Relaxed structures: IrCuAl4

Films of IrCuAl4 with (11-20) faces were cut to different thicknesses. Each has the bulk's composition, and bare surfaces. Indices refer to the conventional cell of the ordered crystal (R-3m). On the cubic axes of the simpler crystal in which Cu and Ir aren't told apart, (11-20) is of the type {110}. The in-plane lattice was held at the bulk's, and all atoms relaxed.

The (11-20) surface of IrCuAl4 (R-3m), 4.1 Å film, relaxed in PBE:
12
Lattice="7.1929 0.0025 0 -2.3755 6.7503 0 0 0 15.0665" pbc="T T F"
Cu 3.596 0.001 6.487
Al 3.583 2.542 6.497
Al 1.234 4.211 6.497
Ir -1.188 3.375 6.557
Al 5.863 0.908 6.709
Al -1.046 5.844 6.709
Al 0.142 2.469 8.358
Al 4.675 4.283 8.358
Ir 0 0 8.51
Al 2.422 0.836 8.57
Cu 2.409 3.376 8.579
Al 2.396 5.917 8.57

The (11-20) surface of IrCuAl4 (R-3m), 6.2 Å film, relaxed in PBE:
18
Lattice="7.1929 0.0025 0 -2.3755 6.7503 0 0 0 17.133" pbc="T T F"
Cu 3.596 0.001 6.524
Al 3.6 2.572 6.513
Ir -1.188 3.375 6.513
Al 1.217 4.181 6.513
Al 5.876 0.926 6.686
Al -1.058 5.827 6.686
Ir 0 0 8.567
Al 2.399 0.896 8.567
Al -0.034 2.585 8.567
Cu 2.409 3.376 8.567
Al 4.852 4.168 8.567
Al 2.419 5.857 8.567
Al 5.876 0.926 10.447
Al -1.058 5.827 10.447
Cu 3.596 0.001 10.609
Al 3.6 2.572 10.62
Ir -1.188 3.375 10.62
Al 1.217 4.181 10.62

The (11-20) surface of IrCuAl4 (R-3m), 8.3 Å film, relaxed in PBE:
24
Lattice="7.1929 0.0025 0 -2.3755 6.7503 0 0 0 19.1995" pbc="T T F"
Cu 3.596 0.001 6.539
Ir -1.188 3.375 6.536
Al 5.893 0.929 6.616
Al 3.625 2.547 6.583
Al 1.193 4.206 6.583
Al -1.075 5.824 6.616
Ir 0 0 8.487
Al 2.389 0.869 8.579
Al -0.04 2.562 8.584
Cu 2.409 3.376 8.587
Al 4.857 4.191 8.584
Al 2.429 5.884 8.579
Cu 3.596 0.001 10.612
Al 6.045 0.816 10.616
Al 3.616 2.509 10.62
Al 1.201 4.244 10.62
Al -1.227 5.937 10.616
Ir -1.188 3.375 10.713
Al 2.381 0.831 12.616
Al 0.112 2.449 12.584
Al 4.705 4.304 12.584
Al 2.437 5.922 12.616
Ir 0 0 12.663
Cu 2.409 3.376 12.66
